Computed properties of PbBe3S3Se (Pmm2)

This crystal was derived from CdZn3S3Se (Pmm2; itself made from ZnS by substitution) by replacing Zn by Be, then replacing Cd by Pb.

How was it computed?
Structure relaxed by r2SCAN in the program VASP. Relaxed separately: the hybrid HSE06 (VASP) and PBEsol (VASP).

Computing times, on virtual CPUs of a shared AMD EPYC server
Method | k-points | One run
r2SCAN (VASP) | 7×7×3 | not given
r2SCAN (GPAW) | 7×7×3 | 2.6 min on 2 CPUs
PBEsol (VASP) | 7×7×3 | not given
TASK (GPAW) | 7×7×3 | 2.8 min on 2 CPUs
mBEEF (VASP) | 7×7×3 | not given
B3PW91 (VASP) | 4×4×2 | not given
HSE06 (VASP) | 4×4×2 | not given
One run is the wall time to compute the 8-atom cell from scratch, at fixed geometry with those k-points, plus any analysis of its bands, orbitals and charges, which differs between methods. Semilocal runs correct the energies, forces and stresses of HSE06 (VASP) for a coarse k-mesh, and a single run's time leaves them out.

A machine-learned potential finds that this structure, once disturbed, distorts and gains at least 51 meV per atom. Spin-orbit coupling is left out of the properties listed below, though the crystal holds Pb. The formation energy's elemental references include the S8 molecule. The HSE06 k-mesh is coarse, which can put its gap about 0.05 eV off.

What does the calculation predict?
Property | r2SCAN | HSE06 | PBEsol
Band gap (eV) | 0.76 | 1.08 | 0.48
Formation energy (eV/atom) | −0.827 | −0.767 | −0.705
Volume per atom (Å³) | 19.02 | 18.84 | 18.58
Harmonic-mean hole mass (m_e) | 0.52 | n/a | n/a
Highest TO phonon at Γ (cm⁻¹) | n/a | n/a | 597

In r2SCAN the gap is indirect; the valence edge is mainly S p; the conduction edge is mainly S p and Pb p. The hybrid B3PW91 in the program VASP disagrees on the band gap, giving 1.50 eV.

What is known of its stability?
At 0 K, r2SCAN finds it unstable against strain.

Where are the atoms?
data_PbBe3S3Se
_symmetry_space_group_name_H-M 'Pmm2'
_symmetry_Int_Tables_number 25
_cell_length_a 3.641
_cell_length_b 3.643
_cell_length_c 11.474
_cell_angle_alpha 90
_cell_angle_beta 90
_cell_angle_gamma 90
loop_
_atom_site_label
_atom_site_fract_x
_atom_site_fract_y
_atom_site_fract_z
S1 0 0.5 0.6098
S2 0.5 0 0.8098
S3 0 0.5 0.1845
Be1 0.5 0.5 0.2825
Be2 0 0 0.5089
Be3 0.5 0.5 0.7115
Se1 0.5 0 0.3958
Pb1 0 0 0.9971

Pb has 4 S at 2.82 Å.